Relaxed structures: LuCuAl

One point defect at a time was put into LuCuAl: Al-on-Cu antisite (6-fold site); Al-on-Lu antisite. The perfect cell has 27 atoms. Its lattice was held, and the atoms relaxed.

LuCuAl (P31m), relaxed in r2SCAN:
{"group": "P31m", "cell": {"a": 7.004, "c": 3.784}, "sites": [["Al", "3c", 0, 0.24, 0.4999], ["Cu", "1a", 0, 0, 0.9998], ["Cu", "2b", "1/3", "2/3", 0.5], ["Lu", "3c", 0, 0.5852, 0.0001]]}

LuCuAl (P31m), relaxed in PBEsol:
{"group": "P31m", "cell": {"a": 6.964, "c": 3.759}, "sites": [["Al", "3c", 0, 0.758, 0.5], ["Cu", "1a", 0, 0, 0.0001], ["Cu", "2b", "1/3", "2/3", 0.5001], ["Lu", "3c", 0, 0.4145, 0.9999]]}

LuCuAl (P31m), relaxed in r2SCAN+SOC:
{"group": "P31m", "cell": {"a": 6.998, "c": 3.78}, "sites": [["Al", "3c", 0, 0.2401, 0.4999], ["Cu", "1a", 0, 0, 0.9998], ["Cu", "2b", "1/3", "2/3", 0.5], ["Lu", "3c", 0, 0.5852, 0.0002]]}

A neutral Al-on-Cu antisite (6-fold site) in LuCuAl (P31m), 27-atom cell, relaxed in r2SCAN:
{"group": "R3m", "cell": {"a": 12.13, "c": 11.352}, "sites": [["Al", "3a", 0, 0, 0.0004], ["Al", "9b", 0.0801, 0.1601, 0.499], ["Al", "9b", 0.0822, 0.1643, 0.8267], ["Al", "9b", 0.0822, 0.1644, 0.1745], ["Cu", "3a", 0, 0, 0.3341], ["Cu", "3a", 0, 0, 0.6655], ["Cu", "18c", 0.0002, 0.3327, 0.1667], ["Lu", "9b", 0.1937, 0.3874, 0.6644], ["Lu", "9b", 0.1947, 0.3894, 0.0012], ["Lu", "9b", 0.1958, 0.3916, 0.3342]]}

A neutral Al-on-Cu antisite (6-fold site) in LuCuAl (P31m), 27-atom cell, relaxed in PBEsol:
{"group": "R3m", "cell": {"a": 12.061, "c": 11.276}, "sites": [["Al", "3a", 0, 0, 0.0006], ["Al", "9b", 0.0809, 0.1617, 0.4988], ["Al", "9b", 0.0829, 0.1659, 0.8266], ["Al", "9b", 0.083, 0.166, 0.1749], ["Cu", "3a", 0, 0, 0.3341], ["Cu", "3a", 0, 0, 0.6653], ["Cu", "18c", 0.0003, 0.3329, 0.1666], ["Lu", "9b", 0.1939, 0.3879, 0.6645], ["Lu", "9b", 0.1948, 0.3896, 0.0011], ["Lu", "9b", 0.1961, 0.3922, 0.3342]]}

A neutral Al-on-Cu antisite (6-fold site) in LuCuAl (P31m), 27-atom cell, relaxed in r2SCAN+SOC:
{"group": "R3m", "cell": {"a": 12.121, "c": 11.34}, "sites": [["Al", "3a", 0, 0, 0.0004], ["Al", "9b", 0.0802, 0.1604, 0.499], ["Al", "9b", 0.0823, 0.1646, 0.8266], ["Al", "9b", 0.0823, 0.1646, 0.1746], ["Cu", "3a", 0, 0, 0.3341], ["Cu", "3a", 0, 0, 0.6655], ["Cu", "18c", 0.0002, 0.3327, 0.1667], ["Lu", "9b", 0.1937, 0.3875, 0.6644], ["Lu", "9b", 0.1947, 0.3893, 0.0013], ["Lu", "9b", 0.1958, 0.3916, 0.3342]]}

A neutral Al-on-Lu antisite in LuCuAl (P31m), 27-atom cell, relaxed in r2SCAN:
27
Lattice="7.0035 0 3.7839 -3.5018 6.0652 3.7839 -3.5018 -6.0652 3.7839" pbc="T T T"
Al 0.841 -1.463 1.915
Al -1.663 0 1.876
Al 0.841 1.463 1.915
Lu -1.487 -2.53 3.818
Cu -0.005 0 3.777
Lu 2.916 0 3.764
Lu -1.487 2.53 3.818
Cu -0.01 -4.149 5.565
Al 0.855 -1.458 5.64
Al 0.855 1.458 5.64
Cu -0.01 4.149 5.565
Cu 3.515 -2.018 5.675
Al -1.687 0 5.744
Cu 3.515 2.018 5.675
Cu -3.529 -1.917 5.787
Cu -3.529 1.917 5.787
Lu -1.422 -2.508 7.543
Lu -1.422 2.508 7.543
Lu 2.04 -3.54 7.557
Cu -6.946 0 7.581
Al -4.232 0 7.565
Cu 0.052 0 7.57
Lu 2.919 0 7.577
Lu 2.04 3.54 7.557
Al -1.687 0 9.4
Al 0.862 -1.448 9.481
Al 0.862 1.448 9.481

A neutral Al-on-Lu antisite in LuCuAl (P31m), 27-atom cell, relaxed in PBEsol:
27
Lattice="6.9635 0 3.7588 -3.4818 6.0306 3.7588 -3.4818 -6.0306 3.7588" pbc="T T T"
Al 0.837 -1.473 1.902
Al -1.672 0 1.858
Al 0.837 1.473 1.902
Lu 2.893 0 3.73
Lu -1.48 -2.506 3.792
Cu -0.011 0 3.752
Lu -1.48 2.506 3.792
Cu -0.008 -4.114 5.528
Cu -0.008 4.114 5.528
Cu 3.494 -2.002 5.635
Al 0.858 -1.464 5.602
Al 0.858 1.464 5.602
Cu 3.494 2.002 5.635
Al -1.694 0 5.714
Cu -3.509 -1.914 5.751
Cu -3.509 1.914 5.751
Lu 2.029 -3.52 7.506
Lu -1.408 -2.492 7.495
Cu -6.906 0 7.53
Al -4.195 0 7.521
Cu 0.056 0 7.52
Lu 2.904 0 7.532
Lu -1.408 2.492 7.495
Lu 2.029 3.52 7.506
Al -1.69 0 9.337
Al 0.863 -1.456 9.417
Al 0.863 1.456 9.417

A neutral Al-on-Lu antisite in LuCuAl (P31m), 27-atom cell, relaxed in r2SCAN+SOC:
27
Lattice="6.9979 0 3.7799 -3.499 6.0604 3.7799 -3.499 -6.0604 3.7799" pbc="T T T"
Al 0.841 -1.462 1.913
Al -1.663 0 1.875
Al 0.841 1.462 1.913
Lu -1.486 -2.528 3.814
Cu -0.005 0 3.774
Lu 2.915 0 3.761
Lu -1.486 2.528 3.814
Cu -0.009 -4.145 5.56
Al 0.855 -1.459 5.634
Al 0.855 1.459 5.634
Cu -0.009 4.145 5.56
Cu 3.512 -2.016 5.67
Al -1.688 0 5.739
Cu 3.512 2.016 5.67
Cu -3.526 -1.917 5.779
Cu -3.526 1.917 5.779
Lu 2.039 -3.538 7.549
Lu -1.42 -2.506 7.535
Lu -1.42 2.506 7.535
Lu 2.039 3.538 7.549
Cu -6.943 0 7.572
Al -4.231 0 7.557
Cu 0.052 0 7.561
Lu 2.916 0 7.569
Al -1.687 0 9.388
Al 0.862 -1.448 9.47
Al 0.862 1.448 9.47
